Relaxed structures: MgZn3Te4

Films of MgZn3Te4 with (11-20) faces were cut to different thicknesses. Each has the bulk's composition, and bare surfaces. The in-plane lattice was held at the bulk's, and all atoms relaxed.

MgZn3Te4 (P3m1), relaxed in HSE06:
{"group": "P3m1", "cell": {"a": 4.387, "c": 14.488}, "sites": [["Mg", "1b", "1/3", "2/3", 0.0012], ["Te", "1b", "1/3", "2/3", 0.1948], ["Te", "1b", "1/3", "2/3", 0.6846], ["Te", "1c", "2/3", "1/3", 0.44], ["Te", "1c", "2/3", "1/3", 0.9286], ["Zn", "1b", "1/3", "2/3", 0.5003], ["Zn", "1c", "2/3", "1/3", 0.2559], ["Zn", "1c", "2/3", "1/3", 0.7447]]}

The (11-20) surface of MgZn3Te4 (P3m1), 4.3 Å film, relaxed in HSE06:
16
Lattice="14.4885 0 0 0 7.5978 0 0 0 15.1662" pbc="T T F"
Te 1.147 6.27 6.152
Te 4.665 1.224 6.349
Te 11.836 1.281 6.323
Te 8.26 6.437 6.336
Mg 14.389 0.835 7.233
Zn 7.09 0.973 7.246
Zn 3.51 6.639 7.17
Zn 10.679 6.733 7.234
Zn 10.679 2.934 7.932
Mg 14.389 4.634 7.933
Zn 7.09 4.772 7.92
Zn 3.51 2.84 7.996
Te 8.26 2.638 8.83
Te 4.665 5.023 8.817
Te 11.836 5.08 8.843
Te 1.147 2.471 9.014

The (11-20) surface of MgZn3Te4 (P3m1), 4.3 Å film, relaxed in PBEsol:
16
Lattice="14.3694 0 0 0 7.5039 0 0 0 15.1662" pbc="T T F"
Te 1.158 6.182 6.114
Te 11.734 1.275 6.324
Te 8.192 6.386 6.342
Te 4.626 1.193 6.357
Zn 3.477 6.536 7.174
Zn 10.585 6.66 7.246
Mg 14.273 0.8 7.27
Zn 7.024 0.983 7.265
Zn 10.585 2.908 7.92
Mg 14.273 4.552 7.896
Zn 7.024 4.735 7.901
Zn 3.477 2.784 7.992
Te 8.192 2.634 8.825
Te 4.626 4.945 8.809
Te 11.734 5.027 8.843
Te 1.158 2.43 9.053

The (11-20) surface of MgZn3Te4 (P3m1), 4.3 Å film, relaxed in r2SCAN:
16
Lattice="14.4562 0 0 0 7.5641 0 0 0 15.1662" pbc="T T F"
Te 1.159 6.232 6.144
Te 11.802 1.28 6.331
Te 8.24 6.414 6.345
Te 4.657 1.218 6.359
Mg 14.36 0.824 7.236
Zn 3.505 6.607 7.169
Zn 10.646 6.709 7.239
Zn 7.07 0.972 7.252
Zn 10.646 2.927 7.927
Mg 14.36 4.606 7.931
Zn 7.07 4.754 7.914
Zn 3.505 2.825 7.997
Te 8.24 2.632 8.821
Te 4.657 5 8.807
Te 11.802 5.062 8.835
Te 1.159 2.45 9.022

The (11-20) surface of MgZn3Te4 (P3m1), 6.5 Å film, relaxed in HSE06:
24
Lattice="14.4885 0 0 0 7.5978 0 0 0 17.3325" pbc="T T F"
Te 1.07 6.142 6.205
Te 11.691 1.414 6.334
Te 4.606 1.371 6.364
Te 8.17 6.228 6.368
Mg 14.328 0.885 6.795
Zn 3.477 6.712 6.943
Zn 7.069 0.884 6.985
Zn 10.625 6.752 6.983
Zn 3.831 2.438 8.666
Te 1.098 2.474 8.666
Zn 10.97 2.472 8.666
Te 8.227 2.565 8.666
Mg 0.22 5.133 8.666
Te 4.632 5.059 8.666
Te 11.824 5.093 8.666
Zn 7.363 5.165 8.666
Zn 7.069 0.884 10.348
Zn 10.625 6.752 10.35
Zn 3.477 6.712 10.389
Mg 14.328 0.885 10.538
Te 4.606 1.371 10.968
Te 11.691 1.414 10.999
Te 8.17 6.228 10.965
Te 1.07 6.142 11.128

The (11-20) surface of MgZn3Te4 (P3m1), 6.5 Å film, relaxed in PBEsol:
24
Lattice="14.3694 0 0 0 7.5039 0 0 0 17.3325" pbc="T T F"
Te 1.089 6.044 6.193
Te 11.565 1.413 6.348
Te 4.578 1.352 6.388
Te 8.101 6.155 6.393
Mg 14.197 0.857 6.815
Zn 7.009 0.871 7.048
Zn 3.448 6.632 6.994
Zn 10.522 6.684 7.043
Te 1.115 2.438 8.666
Zn 3.805 2.386 8.666
Zn 10.871 2.438 8.666
Te 8.166 2.566 8.666
Te 4.601 4.973 8.666
Te 11.732 5.02 8.666
Mg 0.244 5.087 8.666
Zn 7.288 5.124 8.666
Zn 7.009 0.871 10.285
Zn 3.448 6.632 10.339
Zn 10.522 6.684 10.289
Mg 14.197 0.857 10.518
Te 4.578 1.352 10.945
Te 8.101 6.155 10.94
Te 11.565 1.413 10.985
Te 1.089 6.044 11.139

The (11-20) surface of MgZn3Te4 (P3m1), 6.5 Å film, relaxed in r2SCAN:
24
Lattice="14.4562 0 0 0 7.5641 0 0 0 17.3325" pbc="T T F"
Te 1.085 6.113 6.202
Te 11.651 1.41 6.341
Te 4.604 1.357 6.377
Te 8.154 6.207 6.381
Mg 14.295 0.884 6.789
Zn 7.05 0.876 7.02
Zn 3.47 6.683 6.971
Zn 10.591 6.731 7.016
Zn 3.824 2.416 8.666
Te 1.106 2.458 8.666
Zn 10.935 2.458 8.666
Te 8.209 2.567 8.666
Te 4.627 5.024 8.666
Mg 0.225 5.111 8.666
Te 11.796 5.064 8.666
Zn 7.339 5.152 8.666
Zn 7.05 0.876 10.313
Zn 10.591 6.731 10.316
Zn 3.47 6.683 10.361
Mg 14.295 0.884 10.544
Te 4.604 1.357 10.955
Te 11.651 1.41 10.991
Te 8.154 6.207 10.951
Te 1.085 6.113 11.13

The (11-20) surface of MgZn3Te4 (P3m1), 8.7 Å film, relaxed in HSE06:
32
Lattice="14.4885 0 0 0 7.5978 0 0 0 19.4987" pbc="T T F"
Te 1.067 6.196 6.093
Te 11.672 1.375 6.309
Te 8.153 6.26 6.342
Te 4.597 1.343 6.356
Mg 14.282 0.851 6.907
Zn 3.433 6.717 6.996
Zn 7.034 0.872 7.076
Zn 10.58 6.756 7.064
Mg 0.143 5.09 8.444
Zn 3.78 2.489 8.574
Zn 10.912 2.515 8.558
Zn 7.32 5.119 8.56
Te 1.079 2.492 8.693
Te 8.203 2.562 8.708
Te 4.616 5.062 8.675
Te 11.792 5.083 8.69
Te 4.616 1.263 10.824
Te 11.792 1.284 10.808
Te 1.079 6.29 10.806
Te 8.203 6.361 10.791
Zn 7.32 1.32 10.939
Zn 3.78 6.288 10.924
Zn 10.912 6.314 10.941
Mg 0.143 1.291 11.055
Zn 10.58 2.957 12.434
Zn 7.034 4.671 12.423
Zn 3.433 2.918 12.503
Mg 14.282 4.649 12.592
Te 4.597 5.142 13.143
Te 8.153 2.461 13.156
Te 11.672 5.174 13.189
Te 1.067 2.397 13.406

The (11-20) surface of MgZn3Te4 (P3m1), 8.7 Å film, relaxed in PBEsol:
32
Lattice="14.3694 0 0 0 7.5039 0 0 0 19.4987" pbc="T T F"
Te 1.082 6.111 6.077
Te 11.548 1.374 6.344
Te 4.566 1.326 6.402
Te 8.083 6.182 6.382
Mg 14.149 0.819 6.964
Zn 3.399 6.635 7.043
Zn 6.972 0.855 7.141
Zn 10.478 6.688 7.126
Mg 0.152 5.032 8.429
Zn 3.762 2.447 8.606
Zn 10.81 2.483 8.586
Zn 7.253 5.071 8.585
Te 1.1 2.458 8.719
Te 8.137 2.549 8.725
Te 4.587 4.987 8.681
Te 11.69 5.016 8.705
Te 4.587 1.235 10.818
Te 11.69 1.264 10.793
Te 1.1 6.21 10.78
Te 8.137 6.301 10.774
Zn 7.253 1.319 10.914
Zn 3.762 6.198 10.893
Zn 10.81 6.235 10.913
Mg 0.152 1.28 11.069
Zn 10.478 2.936 12.373
Zn 6.972 4.607 12.357
Zn 3.399 2.883 12.455
Mg 14.149 4.57 12.535
Te 8.083 2.43 13.116
Te 4.566 5.078 13.096
Te 11.548 5.126 13.155
Te 1.082 2.359 13.422

The (11-20) surface of MgZn3Te4 (P3m1), 8.7 Å film, relaxed in r2SCAN:
32
Lattice="14.4562 0 0 0 7.5641 0 0 0 19.4987" pbc="T T F"
Te 1.082 6.166 6.091
Te 11.63 1.374 6.325
Te 4.595 1.334 6.379
Te 8.135 6.234 6.364
Mg 14.249 0.85 6.898
Zn 3.426 6.689 7.018
Zn 7.016 0.862 7.108
Zn 10.546 6.734 7.094
Mg 0.146 5.069 8.445
Zn 3.775 2.471 8.589
Zn 10.879 2.502 8.573
Zn 7.299 5.104 8.575
Te 1.088 2.476 8.69
Te 8.184 2.559 8.71
Te 4.61 5.033 8.674
Te 11.761 5.057 8.691
Te 4.61 1.251 10.824
Te 11.761 1.275 10.807
Te 1.088 6.258 10.809
Te 8.184 6.341 10.788
Zn 7.299 1.322 10.924
Zn 3.775 6.253 10.909
Zn 10.879 6.284 10.926
Mg 0.146 1.286 11.053
Zn 10.546 2.952 12.405
Zn 7.016 4.644 12.391
Zn 3.426 2.907 12.48
Mg 14.249 4.632 12.6
Te 8.135 2.452 13.134
Te 4.595 5.116 13.119
Te 11.63 5.156 13.174
Te 1.082 2.384 13.407

The (11-20) surface of MgZn3Te4 (P3m1), 10.8 Å film, relaxed in HSE06:
40
Lattice="14.4885 0 0 0 7.5978 0 0 0 21.6649" pbc="T T F"
Te 1.051 6.173 6.091
Te 11.638 1.378 6.318
Te 4.583 1.348 6.357
Te 8.126 6.24 6.364
Mg 14.266 0.852 6.809
Zn 3.417 6.719 6.974
Zn 10.558 6.75 7.045
Zn 7.018 0.865 7.052
Mg 0.128 5.107 8.473
Te 1.079 2.51 8.556
Zn 3.774 2.488 8.589
Zn 10.888 2.507 8.587
Zn 7.298 5.121 8.603
Te 8.189 2.569 8.668
Te 4.6 5.058 8.653
Te 11.779 5.068 8.651
Mg 0.08 1.299 10.832
Te 4.62 1.275 10.832
Zn 7.312 1.281 10.832
Te 11.751 1.29 10.832
Te 1.056 6.3 10.832
Zn 3.736 6.333 10.832
Te 8.19 6.335 10.832
Zn 10.884 6.338 10.832
Te 8.189 2.569 12.997
Te 4.6 5.058 13.012
Te 11.779 5.068 13.014
Te 1.079 2.51 13.109
Zn 3.774 2.488 13.076
Zn 10.888 2.507 13.078
Zn 7.298 5.121 13.062
Mg 0.128 5.107 13.192
Zn 7.018 0.865 14.612
Zn 10.558 6.75 14.62
Zn 3.417 6.719 14.691
Mg 14.266 0.852 14.856
Te 4.583 1.348 15.308
Te 11.638 1.378 15.347
Te 8.126 6.24 15.301
Te 1.051 6.173 15.574

The (11-20) surface of MgZn3Te4 (P3m1), 10.8 Å film, relaxed in PBEsol:
40
Lattice="14.3694 0 0 0 7.5039 0 0 0 21.6649" pbc="T T F"
Te 1.069 6.08 6.094
Te 4.554 1.329 6.412
Te 11.511 1.375 6.365
Te 8.056 6.159 6.419
Mg 14.134 0.82 6.86
Zn 3.384 6.638 7.04
Zn 6.957 0.846 7.134
Zn 10.455 6.678 7.124
Mg 0.136 5.054 8.482
Zn 3.759 2.447 8.625
Te 1.104 2.479 8.568
Zn 10.783 2.475 8.623
Zn 7.229 5.07 8.639
Te 8.12 2.554 8.701
Te 4.568 4.987 8.683
Te 11.675 4.999 8.684
Mg 0.076 1.298 10.832
Te 4.598 1.254 10.832
Zn 7.255 1.268 10.832
Te 11.636 1.274 10.832
Te 1.071 6.223 10.832
Zn 3.715 6.256 10.832
Te 8.122 6.262 10.832
Zn 10.784 6.261 10.832
Zn 3.759 2.447 13.04
Zn 10.783 2.475 13.042
Te 8.12 2.554 12.964
Te 4.568 4.987 12.982
Te 11.675 4.999 12.98
Zn 7.229 5.07 13.026
Te 1.104 2.479 13.097
Mg 0.136 5.054 13.183
Zn 6.957 0.846 14.531
Zn 10.455 6.678 14.541
Zn 3.384 6.638 14.625
Mg 14.134 0.82 14.805
Te 8.056 6.159 15.246
Te 4.554 1.329 15.253
Te 11.511 1.375 15.3
Te 1.069 6.08 15.571

The (11-20) surface of MgZn3Te4 (P3m1), 10.8 Å film, relaxed in r2SCAN:
40
Lattice="14.4562 0 0 0 7.5641 0 0 0 21.6649" pbc="T T F"
Te 1.067 6.145 6.092
Te 11.597 1.375 6.338
Te 4.583 1.336 6.383
Te 8.109 6.215 6.39
Mg 14.233 0.851 6.807
Zn 3.41 6.691 7.004
Zn 7.001 0.855 7.093
Zn 10.525 6.727 7.083
Mg 0.13 5.085 8.474
Te 1.089 2.496 8.557
Zn 3.77 2.472 8.602
Zn 10.852 2.494 8.602
Zn 7.277 5.103 8.618
Te 8.168 2.564 8.681
Te 4.593 5.032 8.664
Te 11.747 5.043 8.663
Mg 0.079 1.296 10.832
Te 4.614 1.267 10.832
Zn 7.293 1.277 10.832
Te 11.717 1.283 10.832
Te 1.064 6.268 10.832
Zn 3.73 6.304 10.832
Te 8.17 6.31 10.832
Zn 10.852 6.31 10.832
Te 8.168 2.564 12.984
Te 4.593 5.032 13.001
Te 11.747 5.043 13.002
Zn 7.277 5.103 13.047
Te 1.089 2.496 13.108
Zn 3.77 2.472 13.063
Zn 10.852 2.494 13.063
Mg 0.13 5.085 13.191
Zn 7.001 0.855 14.572
Zn 10.525 6.727 14.582
Zn 3.41 6.691 14.661
Mg 14.233 0.851 14.858
Te 4.583 1.336 15.282
Te 11.597 1.375 15.327
Te 8.109 6.215 15.275
Te 1.067 6.145 15.573
